Tetragonal Ti2TaNbRu2Al10 from first principles

Ti2TaNbRu2Al10 was modelled from TiTaRuAl5 (P4/mmm; itself made from TiTaAl6 by substitution) by replacing 50% of the Ta by Nb in an ordered pattern.

How was it computed?
Structure relaxed by r2SCAN in our DFT code. Relaxed separately: the hybrid HSE06 (our DFT code), PBEsol (Quantum ESPRESSO) and PBEsol+SOC (our DFT code).

Computing times, on virtual CPUs of a shared AMD EPYC server
Method | k-points | One run
r2SCAN (our DFT code) | 6×6×6 | 66 s on 1 CPU
r2SCAN (GPAW) | 6×6×6 | not given
PBEsol (Quantum ESPRESSO) | 6×6×6 | not given
PBEsol+SOC (our DFT code) | 6×6×6 | 97 s on 8 CPUs
TPSS (VASP) | 6×6×6 | not given
HSE06 (our DFT code) | 6×6×6 | 46 s on 8 CPUs
One run is the wall time to compute the 16-atom cell from scratch, at fixed geometry with those k-points, plus any analysis of its bands, orbitals and charges, which differs between methods.

HSE06 tends to make a metal's bands too wide and its moments too large, so a GGA is often nearer to measurement. The density of states is a broadened average over interpolated bands, and can be 20% or more from the value at the Fermi level itself. The k-mesh alone can make changes of about 3% in the density of states, so its trend here is hardly resolved.

What does the calculation predict?
Property | r2SCAN | HSE06 | PBEsol | PBEsol+SOC
Formation energy (eV/atom) | −0.363 | −0.379 | −0.315 | −0.315
Volume per atom (Å³) | 15.28 | 15.25 | 15.13 | 15.15
Density of states within 0.4 eV of E_F (states/eV per atom) | 0.61 | 0.49 | 0.64 | 0.65

It has no band gap in r2SCAN. It has none in HSE06 either.

What is known of its stability?
At 0 K, HSE06 finds it unstable, with imaginary vibration at the zone centre (down to 167i cm⁻¹).

Where are the atoms?
The crystal is tetragonal (I4/mmm). Its primitive cell in POSCAR format:
Ti2TaNbRu2Al10
1.0
-3.8091 3.8091 0
-3.8091 -3.8091 0
3.8091 0 8.4247
Al Ti Ru Nb Ta
10 2 2 1 1
Direct
0 0.5 0
0.5 0 0
0.3795 0.8783 0.2578
0.8783 0.3795 0.2578
0.1217 0.1217 0.7422
0.6205 0.6205 0.7422
0.8783 0.8783 0.2578
0.3795 0.3795 0.2578
0.6205 0.1217 0.7422
0.1217 0.6205 0.7422
0.25 0.75 0.5
0.75 0.25 0.5
0.2494 0.2494 0.4989
0.7506 0.7506 0.5011
0 0 0
0.5 0.5 0